Relaxed structures: Ge3Si2C

Biaxial strain was applied to Ge3Si2C in the (001) plane. Positive strain is tensile. Indices refer to the conventional cell of the ordered crystal (Cm). The atoms and the rest of the lattice relaxed, so that the only stress is the imposed one.

Ge3Si2C (Cm), -2% biaxial strain in the (001) plane, relaxed in r2SCAN (VASP):
{"group": "Cm", "cell": {"a": 12.032, "b": 3.555, "c": 5.274, "beta": 114.77}, "sites": [["C", "2a", 0.001, 0, 0.491], ["Ge", "2a", 0.1442, 0, 0.8672], ["Ge", "2a", 0.3413, 0, 0.8521], ["Ge", "2a", 0.3509, 0.5, 0.5641], ["Si", "2a", 0.0027, 0.5, 0.3092], ["Si", "2a", 0.16, 0.5, 0.1663]]}

Ge3Si2C (Cm), -2% biaxial strain in the (001) plane, relaxed in PBEsol (GPAW):
{"group": "Cm", "cell": {"a": 12.047, "b": 3.546, "c": 5.296, "beta": 114.71}, "sites": [["C", "2a", 0.0012, 0, 0.4896], ["Ge", "2a", 0.1435, 0, 0.8645], ["Ge", "2a", 0.342, 0, 0.8548], ["Ge", "2a", 0.351, 0.5, 0.5619], ["Si", "2a", 0.0029, 0.5, 0.3124], ["Si", "2a", 0.1594, 0.5, 0.1669]]}

Ge3Si2C (Cm), -1% biaxial strain in the (001) plane, relaxed in r2SCAN (VASP):
{"group": "Cm", "cell": {"a": 12.155, "b": 3.591, "c": 5.249, "beta": 114.96}, "sites": [["C", "2a", 0.0008, 0, 0.491], ["Ge", "2a", 0.1444, 0, 0.8683], ["Ge", "2a", 0.3404, 0, 0.8504], ["Ge", "2a", 0.3516, 0.5, 0.5649], ["Si", "2a", 0.0026, 0.5, 0.3084], ["Si", "2a", 0.1601, 0.5, 0.167]]}

Ge3Si2C (Cm), -1% biaxial strain in the (001) plane, relaxed in PBEsol (GPAW):
{"group": "Cm", "cell": {"a": 12.17, "b": 3.582, "c": 5.263, "beta": 114.91}, "sites": [["C", "2a", 0.0009, 0, 0.4892], ["Ge", "2a", 0.1438, 0, 0.8656], ["Ge", "2a", 0.3411, 0, 0.8529], ["Ge", "2a", 0.3519, 0.5, 0.5628], ["Si", "2a", 0.0029, 0.5, 0.3118], ["Si", "2a", 0.1594, 0.5, 0.1678]]}

Ge3Si2C (Cm), +1% biaxial strain in the (001) plane, relaxed in r2SCAN (VASP):
{"group": "Cm", "cell": {"a": 12.322, "b": 3.664, "c": 5.206, "beta": 114.51}, "sites": [["C", "2a", 0.0004, 0, 0.5097], ["Ge", "2a", 0.1448, 0, 0.4193], ["Ge", "2a", 0.339, 0, 0.8307], ["Ge", "2a", 0.3528, 0.5, 0.1393], ["Si", "2a", 0.0026, 0.5, 0.6984], ["Si", "2a", 0.1604, 0.5, 0.1526]]}

Ge3Si2C (Cm), +1% biaxial strain in the (001) plane, relaxed in PBEsol (GPAW):
{"group": "Cm", "cell": {"a": 12.338, "b": 3.654, "c": 5.207, "beta": 114.49}, "sites": [["C", "2a", 0.0004, 0, 0.512], ["Ge", "2a", 0.1443, 0, 0.4208], ["Ge", "2a", 0.3394, 0, 0.8294], ["Ge", "2a", 0.3534, 0.5, 0.1425], ["Si", "2a", 0.0028, 0.5, 0.6952], ["Si", "2a", 0.1598, 0.5, 0.1501]]}

Ge3Si2C (Cm), +2% biaxial strain in the (001) plane, relaxed in r2SCAN (VASP):
{"group": "Cm", "cell": {"a": 12.358, "b": 3.7, "c": 5.185, "beta": 113.79}, "sites": [["C", "2a", 0.0002, 0, 0.5092], ["Ge", "2a", 0.145, 0, 0.4186], ["Ge", "2a", 0.3384, 0, 0.8309], ["Ge", "2a", 0.3534, 0.5, 0.1398], ["Si", "2a", 0.0025, 0.5, 0.699], ["Si", "2a", 0.1605, 0.5, 0.1523]]}

Ge3Si2C (Cm), +2% biaxial strain in the (001) plane, relaxed in PBEsol (GPAW):
{"group": "Cm", "cell": {"a": 12.37, "b": 3.69, "c": 5.18, "beta": 113.73}, "sites": [["C", "2a", 0.0002, 0, 0.5118], ["Ge", "2a", 0.1444, 0, 0.4202], ["Ge", "2a", 0.3386, 0, 0.8295], ["Ge", "2a", 0.354, 0.5, 0.1432], ["Si", "2a", 0.0028, 0.5, 0.6957], ["Si", "2a", 0.16, 0.5, 0.1497]]}

Ge3Si2C (Cm), +2% biaxial strain in the (001) plane, other dimensions held, relaxed in r2SCAN (VASP):
{"group": "Cm", "cell": {"a": 12.391, "b": 3.7, "c": 5.247, "beta": 114.25}, "sites": [["C", "2a", 0.0003, 0, 0.5085], ["Ge", "2a", 0.145, 0, 0.4187], ["Ge", "2a", 0.3388, 0, 0.8316], ["Ge", "2a", 0.3531, 0.5, 0.1392], ["Si", "2a", 0.0026, 0.5, 0.6991], ["Si", "2a", 0.1603, 0.5, 0.1529]]}

Ge3Si2C (Cm), +2% biaxial strain in the (001) plane, other dimensions held, relaxed in PBEsol (GPAW):
{"group": "Cm", "cell": {"a": 12.411, "b": 3.69, "c": 5.252, "beta": 114.27}, "sites": [["C", "2a", 0.0003, 0, 0.5108], ["Ge", "2a", 0.1444, 0, 0.4202], ["Ge", "2a", 0.3391, 0, 0.8304], ["Ge", "2a", 0.3536, 0.5, 0.1424], ["Si", "2a", 0.0028, 0.5, 0.6958], ["Si", "2a", 0.1597, 0.5, 0.1505]]}
